LaY2Rh3C6 (C2)

This crystal was built from YRhC2 (Amm2) by replacing 33.3% of the Y by La in an ordered pattern.

Method
The geometry is from r2SCAN (500 eV cutoff) under symmetry constraints. Values from the hybrid HSE06 and PBEsol follow a separate relaxation.

Computing times, on virtual CPUs of a shared Intel Xeon server
Method | k-points | One run
r2SCAN | 6×6×6 | 3.6 min on 2 CPUs
PBEsol | 6×6×6 | 4.6 min on 1 CPU
r2SCAN+D3(BJ)+SOC | 6×6×6 | 8.7 min on 2 CPUs
HSE06 | 6×6×6 | 3 min on 12 CPUs
HSE12+SOC | 6×6×6 | 19 min on 16 CPUs
One run is the wall time to compute the 12-atom cell from scratch, at fixed geometry with those k-points, plus any analysis of its bands, orbitals and charges, which differs between methods.

The formation energy's elemental references include diamond-cubic C. HSE06 tends to make a metal's bands too wide and its moments too large, so a GGA is often nearer to measurement. The density of states is a broadened average over interpolated bands, and can be 20% or more from the value at the Fermi level itself.

Structure
The crystal is monoclinic (C2). Its primitive cell in extended XYZ format, in Å:
12
Lattice="-2.3419 3.6386 -3.2889 2.3419 -3.6386 -3.2889 -4.6603 -3.6227 0" pbc="T T T"
C -5.325 -1.836 -2.065
C -2.994 -1.734 -5.338
C -0.678 -1.851 -2.076
C -3.982 -1.772 -2.076
C -1.666 -1.889 -5.338
C 0.665 -1.787 -2.065
La 0 0 -6.553
Y -2.332 -3.624 -3.265
Y -2.329 0.001 -3.265
Rh -4.657 -1.755 -4.093
Rh -2.33 -1.811 -0.814
Rh -0.003 -1.867 -4.093

Properties
Formation energy (eV/atom): r2SCAN gives −0.479, HSE06 gives −0.480, PBEsol gives −0.355
Volume per atom (Å³): r2SCAN gives 13.95, HSE06 gives 13.80, PBEsol gives 13.55
Bulk modulus (GPa): PBEsol gives 160
Density of states within 0.4 eV of E_F (states/eV per atom): r2SCAN gives 0.19, HSE06 gives 0.11, PBEsol gives 0.23

It has no band gap in r2SCAN. It has none in HSE06 or HSE12+SOC either.

Stability
At 0 K, r2SCAN finds no imaginary vibration at the zone centre. Its r2SCAN energy of mixing from YRhC2 and LaRhC2 in the Amm2 structure is +17 meV/atom.